Relaxed structures: Pb2ZrSnO6

Biaxial strain was applied to Pb2ZrSnO6 in the (001) plane. Positive strain is tensile. The atoms and the rest of the lattice relaxed, so that the only stress is the imposed one.

Pb2ZrSnO6 (I4mm), unstable to distortion according to a learned potential, relaxed in PBE (VASP):
{"group": "I4mm", "cell": {"a": 5.888, "c": 8.403}, "sites": [["O", "2a", 0, 0, 0.2353], ["O", "2a", 0, 0, 0.7365], ["O", "8c", 0.2489, 0.2489, 0.003], ["Pb", "4b", 0, 0.5, 0.1896], ["Sn", "2a", 0, 0, 0.9776], ["Zr", "2a", 0, 0, 0.4752]]}

Pb2ZrSnO6 (I4mm), -0.5% biaxial strain in the (001) plane, relaxed in PBE (VASP):
{"group": "I4mm", "cell": {"a": 5.859, "c": 8.442}, "sites": [["O", "2a", 0, 0, 0.2353], ["O", "2a", 0, 0, 0.7364], ["O", "8c", 0.2488, 0.2488, 0.0032], ["Pb", "4b", 0, 0.5, 0.1903], ["Sn", "2a", 0, 0, 0.9766], ["Zr", "2a", 0, 0, 0.474]]}

Pb2ZrSnO6 (I4mm), +0.5% biaxial strain in the (001) plane, relaxed in PBE (VASP):
{"group": "I4mm", "cell": {"a": 5.918, "c": 8.368}, "sites": [["O", "2a", 0, 0, 0.2353], ["O", "2a", 0, 0, 0.7367], ["O", "8c", 0.249, 0.249, 0.0028], ["Pb", "4b", 0, 0.5, 0.1888], ["Sn", "2a", 0, 0, 0.9785], ["Zr", "2a", 0, 0, 0.4762]]}

Pb2ZrSnO6 (I4mm), +1% biaxial strain in the (001) plane, relaxed in PBE (VASP):
{"group": "I4mm", "cell": {"a": 5.947, "c": 8.337}, "sites": [["O", "2a", 0, 0, 0.2354], ["O", "2a", 0, 0, 0.7369], ["O", "8c", 0.249, 0.249, 0.0028], ["Pb", "4b", 0, 0.5, 0.1878], ["Sn", "2a", 0, 0, 0.9793], ["Zr", "2a", 0, 0, 0.4771]]}

Pb2ZrSnO6 (I4mm), +1% biaxial strain in the (001) plane, other dimensions held, relaxed in PBE (VASP):
{"group": "I4mm", "cell": {"a": 5.947, "c": 8.403}, "sites": [["O", "2a", 0, 0, 0.2361], ["O", "2a", 0, 0, 0.7372], ["O", "8c", 0.249, 0.249, 0.0034], ["Pb", "4b", 0, 0.5, 0.1869], ["Sn", "2a", 0, 0, 0.9786], ["Zr", "2a", 0, 0, 0.4763]]}
